Relaxed structures: TeSO6

One point defect at a time was put into TeSO6: S vacancy; Te vacancy; S-on-Te antisite. The perfect cell has 32 atoms. Its lattice was held, and the atoms relaxed.

A neutral S vacancy in TeSO6 (R-3), 32-atom cell, spin-polarized, relaxed in PBEsol (VASP):
{"group": "R-3", "cell": {"a": 9.314, "c": 12.254}, "sites": [["O", "18f", 0.0005, 0.3458, 0.4326], ["O", "18f", 0.005, 0.855, 0.4183], ["O", "18f", 0.0224, 0.1854, 0.9132], ["O", "18f", 0.0262, 0.8387, 0.7528], ["S", "9d", 0, 0.5, 0.5], ["Te", "3a", 0, 0, 0], ["Te", "9e", 0, 0.5, 0]]}

A neutral Te vacancy in TeSO6 (R-3), 32-atom cell, spin-polarized, relaxed in PBEsol (VASP):
{"group": "R-3", "cell": {"a": 9.314, "c": 12.254}, "sites": [["O", "18f", 0.0029, 0.8536, 0.4243], ["O", "18f", 0.0054, 0.6453, 0.5879], ["O", "18f", 0.0092, 0.8307, 0.7613], ["O", "18f", 0.0249, 0.1954, 0.9022], ["S", "3b", 0, 0, 0.5], ["S", "9d", 0, 0.5, 0.5], ["Te", "9e", 0, 0.5, 0]]}

A neutral S-on-Te antisite in TeSO6 (R-3), 32-atom cell, relaxed in PBEsol (VASP):
32
Lattice="0 -5.3775 -4.0848 -4.6571 2.6888 -4.0848 4.6571 2.6888 -4.0848" pbc="T T T"
O -1.722 -0.282 -9.376
O 0.806 -1.435 -9.304
O 0.605 1.598 -9.249
Te 2.23 1.337 -8.177
O -0.815 4.124 -7.215
O 1.593 -2.653 -7.117
O 3.912 -1.342 -7.115
O 1.249 0.018 -7.082
O -0.82 1.168 -7.068
O 1.634 2.855 -7.127
O -3.084 -2.739 -7.041
O -0.754 -1.225 -7.041
O -3.326 0.127 -6.946
S 4.419 -0.265 -6.349
S -0.087 -0.012 -6.125
S 2.365 3.792 -5.925
O 0.631 -1.191 -5.161
O 3.198 -0.014 -5.194
O 0.596 1.218 -5.233
O -1.772 -2.877 -5.083
O -1.401 -0.039 -5.14
O 2.989 2.775 -5.133
O -3.878 1.506 -5.002
O -1.765 2.628 -5.021
O 0.842 -4.141 -4.852
S -3.315 2.664 -4.422
Te 2.251 -1.351 -4.105
Te -0.111 2.633 -4.051
O 1.697 0.398 -2.994
O -0.765 -1.574 -2.946
O -0.852 1.332 -2.82
S 2.571 1.657 -2.566
